Computed properties of MgHg3S3Se (Pm)

This crystal was derived from MgZn3S3Se (Pm; itself made from ZnS by substitution) by replacing Zn by Hg.

Method
PBE: plane-wave DFT (VASP), gave the structure
HSE06@PBE: hybrid DFT (GPAW), at the PBE geometry
PET-MAD-S 1.6: machine-learned potential, relaxed for itself

Computing times, on virtual CPUs of a shared server
Method | k-points | One run
PBE (VASP) | 6×10×6 | not given
GLLB-SC (GPAW) | 6×10×6 | 2.5 min on 6 CPUs
HSE06@PBE (GPAW) | 4×6×3 | 7.6 min on 8 CPUs
PET-MAD-S 1.6 | n/a | under 1 s on 1 CPU
One run is the wall time to compute the 8-atom cell from scratch, at fixed geometry with those k-points, plus any analysis of its bands, orbitals and charges, which differs between methods.

Spin-orbit coupling is left out of the properties listed below, though the crystal holds Hg. The formation energy's elemental references include the S8 molecule.

Structure
The crystal is monoclinic, Pm (No. 6), with a = 6.932 Å, b = 4.245 Å, c = 7.308 Å, β = 90.0°. Its sites are Mg 1a (0.521, 0, 0.332); S 1a (0.620, 0, 0.660), 1b (0.121, 1/2, 0.834), 1b (0.616, 1/2, 0.175); Hg 1a (0.995, 0, 0.671), 1b (0.496, 1/2, 0.833), 1b (0.989, 1/2, 0.164); Se 1a (0.143, 0, 0.333). Mg has 3 S at 2.49 to 2.50 and 1 Se at 2.62 Å.

Properties
Method | Band gap (eV) | Formation energy (eV/atom) | Volume per atom (Å³) | Bulk modulus (GPa)
PBE | 0.05 | −0.435 | 26.88 | n/a
HSE06@PBE | 0.82 | n/a | n/a | n/a
PET-MAD-S 1.6 | n/a | −0.569 | 26.14 | 52

The PBE gap is so narrow that the bands may be crossed or inverted. In GPAW, PBE gives a formation energy of −0.484 eV/atom.

Stability
At 0 K, PET-MAD-S 1.6 finds no imaginary vibration in a supercell of 32 atoms.